Relaxed structures: Ta2TiVC4

A uniaxial stress strained Ta2TiVC4 along [010]. Positive strain is tensile. Indices refer to the conventional cell of the ordered crystal (C2/m). On the hexagonal axes of the simpler crystal in which Ti and V aren't told apart, [010] is of the type <11-20>. The atoms and the rest of the lattice relaxed, so that the only stress is the imposed one.

Ta2TiVC4 (C2/m), -2.4% uniaxial strain along [010], relaxed in PBEsol (GPAW):
{"group": "C2/m", "cell": {"a": 10.199, "b": 3.004, "c": 5.355, "beta": 100.35}, "sites": [["C", "4i", 0.1196, 0, 0.8774], ["C", "4i", 0.1212, 0.5, 0.3712], ["Ta", "4i", 0.2494, 0.5, 0.7506], ["Ti", "2c", 0, 0, 0.5], ["V", "2b", 0, 0.5, 0]]}

Ta2TiVC4 (C2/m), -1.2% uniaxial strain along [010], relaxed in PBEsol (GPAW):
{"group": "C2/m", "cell": {"a": 10.16, "b": 3.041, "c": 5.341, "beta": 100.2}, "sites": [["C", "4i", 0.1198, 0, 0.8772], ["C", "4i", 0.1212, 0.5, 0.3709], ["Ta", "4i", 0.2492, 0.5, 0.7505], ["Ti", "2c", 0, 0, 0.5], ["V", "2b", 0, 0.5, 0]]}

Ta2TiVC4 (C2/m), +1.2% uniaxial strain along [010], relaxed in PBEsol (GPAW):
{"group": "C2/m", "cell": {"a": 10.088, "b": 3.114, "c": 5.315, "beta": 99.95}, "sites": [["C", "4i", 0.1201, 0, 0.8766], ["C", "4i", 0.1214, 0.5, 0.3703], ["Ta", "4i", 0.2489, 0.5, 0.7504], ["Ti", "2c", 0, 0, 0.5], ["V", "2b", 0, 0.5, 0]]}

Ta2TiVC4 (C2/m), +2.4% uniaxial strain along [010], relaxed in PBEsol (GPAW):
{"group": "C2/m", "cell": {"a": 10.055, "b": 3.151, "c": 5.303, "beta": 99.85}, "sites": [["C", "4i", 0.1203, 0, 0.8763], ["C", "4i", 0.1215, 0.5, 0.37], ["Ta", "4i", 0.2488, 0.5, 0.7504], ["Ti", "2c", 0, 0, 0.5], ["V", "2b", 0, 0.5, 0]]}

Ta2TiVC4 (C2/m), +2.4% uniaxial strain along [010], other dimensions held, relaxed in PBEsol (GPAW):
{"group": "C2/m", "cell": {"a": 10.122, "b": 3.151, "c": 5.328, "beta": 100.07}, "sites": [["C", "4i", 0.1205, 0, 0.8763], ["C", "4i", 0.1217, 0.5, 0.37], ["Ta", "4i", 0.2489, 0.5, 0.7504], ["Ti", "2c", 0, 0, 0.5], ["V", "2b", 0, 0.5, 0]]}
